Relaxed structures: Rh3Cu4

The amount of Ag in Rh3Cu4 was varied, by putting it in place of one Rh atom (next to 8 Cu and 4 Rh) in cells of 35 and 14 atoms. In each cell the atoms and the lattice relaxed.

Rh3Cu4 (I4/mmm), relaxed in HSE06:
{"group": "I4/mmm", "cell": {"a": 2.67, "c": 24.979}, "sites": [["Cu", "4e", 0, 0, 0.1398], ["Cu", "4e", 0, 0, 0.4278], ["Rh", "2a", 0, 0, 0], ["Rh", "4e", 0, 0, 0.2857]]}

Rh3Cu4 (I4/mmm), relaxed in HISS:
{"group": "I4/mmm", "cell": {"a": 2.664, "c": 24.948}, "sites": [["Cu", "4e", 0, 0, 0.14], ["Cu", "4e", 0, 0, 0.4276], ["Rh", "2a", 0, 0, 0], ["Rh", "4e", 0, 0, 0.2858]]}

Ag substituting for Rh (next to 8 Cu and 4 Rh) in Rh3Cu4 (I4/mmm), 6.67% Ag, relaxed in r2SCAN:
{"group": "I4/m", "cell": {"a": 6.017, "c": 24.41}, "sites": [["Ag", "2a", 0, 0, 0], ["Cu", "4e", 0, 0, 0.1385], ["Cu", "4e", 0, 0, 0.4263], ["Cu", "16i", 0.1013, 0.6998, 0.3612], ["Cu", "16i", 0.1014, 0.6975, 0.0731], ["Rh", "4e", 0, 0, 0.287], ["Rh", "8h", 0.091, 0.7022, 0.5], ["Rh", "16i", 0.1001, 0.6999, 0.2129]]}

Ag substituting for Rh (next to 8 Cu and 4 Rh) in Rh3Cu4 (I4/mmm), 6.67% Ag, relaxed in PBEsol:
{"group": "I4/m", "cell": {"a": 5.977, "c": 24.399}, "sites": [["Ag", "2a", 0, 0, 0], ["Cu", "4e", 0, 0, 0.1388], ["Cu", "4e", 0, 0, 0.4264], ["Cu", "16i", 0.1012, 0.6998, 0.361], ["Cu", "16i", 0.1013, 0.6978, 0.073], ["Rh", "4e", 0, 0, 0.2869], ["Rh", "8h", 0.0911, 0.7022, 0.5], ["Rh", "16i", 0.1001, 0.6999, 0.213]]}

Ag substituting for Rh (next to 8 Cu and 4 Rh) in Rh3Cu4 (I4/mmm), 16.7% Ag, relaxed in r2SCAN:
14
Lattice="2.7163 2.7163 0 2.7137 -2.7137 0 -1.3582 -1.3582 -12.0999" pbc="T T T"
Cu 0 0 -10.303
Cu 2.715 0.001 -10.301
Cu 1.357 -1.357 -8.739
Cu 1.358 1.358 -8.729
Rh 0 0 -6.939
Rh 2.715 0.001 -6.95
Rh 1.357 -1.357 -5.15
Rh 1.358 1.358 -5.161
Cu 0 0 -3.371
Cu 2.715 0.001 -3.361
Cu 1.357 -1.357 -1.799
Cu 1.358 1.358 -1.797
Ag 0 0 0
Rh 2.715 0.001 0

Ag substituting for Rh (next to 8 Cu and 4 Rh) in Rh3Cu4 (I4/mmm), 16.7% Ag, relaxed in PBEsol:
14
Lattice="2.6954 2.6954 0 2.6931 -2.6931 0 -1.3477 -1.3477 -12.1102" pbc="T T T"
Cu 0 0 -10.317
Cu 2.694 0.001 -10.315
Cu 1.347 -1.347 -8.742
Cu 1.348 1.348 -8.734
Rh 2.694 0.001 -6.953
Rh 0 0 -6.943
Rh 1.347 -1.347 -5.157
Rh 1.348 1.348 -5.167
Cu 0 0 -3.377
Cu 2.694 0.001 -3.369
Cu 1.347 -1.347 -1.795
Cu 1.348 1.348 -1.793
Ag 0 0 0
Rh 2.694 0.001 0

Ag substituting for Rh (next to 8 Cu and 4 Rh) in Rh3Cu4 (I4/mmm), 16.7% Ag, relaxed in HSE06:
14
Lattice="2.7149 2.7149 0 2.7111 -2.7111 0 -1.3574 -1.3574 -12.3323" pbc="T T T"
Cu 0 0 -10.509
Cu 2.713 0.002 -10.506
Cu 1.356 -1.356 -8.868
Cu 1.357 1.357 -8.856
Rh 0 0 -7.035
Rh 2.713 0.002 -7.049
Rh 1.356 -1.356 -5.283
Rh 1.357 1.357 -5.298
Cu 0 0 -3.477
Cu 2.713 0.002 -3.464
Cu 1.356 -1.356 -1.827
Cu 1.357 1.357 -1.823
Ag 0 0 0
Rh 2.713 0.002 0

Ag substituting for Rh (next to 8 Cu and 4 Rh) in Rh3Cu4 (I4/mmm), 16.7% Ag, relaxed in HISS:
14
Lattice="2.7143 2.7143 0 2.7098 -2.7098 0 -1.3571 -1.3571 -12.2808" pbc="T T T"
Cu 0 0 -10.46
Cu 2.712 0.002 -10.457
Cu 1.355 -1.355 -8.824
Cu 1.357 1.357 -8.812
Rh 0 0 -7.008
Rh 2.712 0.002 -7.019
Rh 1.355 -1.355 -5.262
Rh 1.357 1.357 -5.273
Cu 0 0 -3.469
Cu 2.712 0.002 -3.456
Cu 1.355 -1.355 -1.824
Cu 1.357 1.357 -1.821
Ag 0 0 0
Rh 2.712 0.002 0
